Crystal record: Hf2Zr2NbC3N2 (Imm2)

This crystal was derived from Hf4NbC3N2 (Imm2; itself made from HfC by substitution) by replacing 50% of the Hf by Zr in an ordered pattern.

Method
VASP relaxed the cell in r2SCAN, with PBE PAW potentials (C, N, Zr_sv, Nb_sv, Hf_pv), a 520 eV cutoff, Gaussian smearing of 0.1 eV. A copy was also relaxed with PBEsol (VASP) and the machine-learned potential PET-MAD-S 1.6.

Computing times, on virtual CPUs of a shared Intel Xeon server
Method | k-points | One run
r2SCAN (VASP) | 9×9×9 | not given
r2SCAN (GPAW) | 9×9×9 | 34 min on 8 CPUs
PBEsol (VASP) | 9×9×9 | not given
rSCAN (VASP) | 9×9×9 | not given
PET-MAD-S 1.6 | n/a | under 1 s on 1 CPU
One run is the wall time to compute the 10-atom cell from scratch, at fixed geometry with those k-points, plus any analysis of its bands, orbitals and charges, which differs between methods.

The formation energy's elemental references include diamond-cubic C. The density of states is a broadened average over interpolated bands, and can be 20% or more from the value at the Fermi level itself.

Structure
The crystal is orthorhombic (Imm2). Its primitive cell in POSCAR format:
Hf2Zr2NbC3N2
1.0
-3.257 0 0
0 4.5698 0
1.6285 -2.2849 -8.1127
C N Nb Hf Zr
3 2 1 2 2
Direct
0.4013 0.9013 0.8027
0.8015 0.3015 0.603
0.5998 0.0998 0.1996
0.0001 0.5001 0.0002
0.1983 0.6983 0.3967
0.3972 0.3972 0.7943
0.9994 0.9994 0.9987
0.2014 0.2014 0.4028
0.8024 0.8024 0.6048
0.5987 0.5987 0.1973

Stability
At 0 K, PET-MAD-S 1.6 finds no imaginary vibration in a supercell of 80 atoms.

Properties
Property | r2SCAN | PBEsol | PET-MAD-S 1.6
Formation energy (eV/atom) | −1.417 | −1.330 | −1.391
Volume per atom (Å³) | 12.07 | 11.82 | 12.13
Bulk modulus (GPa) | n/a | n/a | 229
Density of states within 0.4 eV of E_F (states/eV per atom) | 0.27 | 0.28 | n/a

It has no band gap in r2SCAN, and the states at the Fermi level are mainly Zr d and Nb d.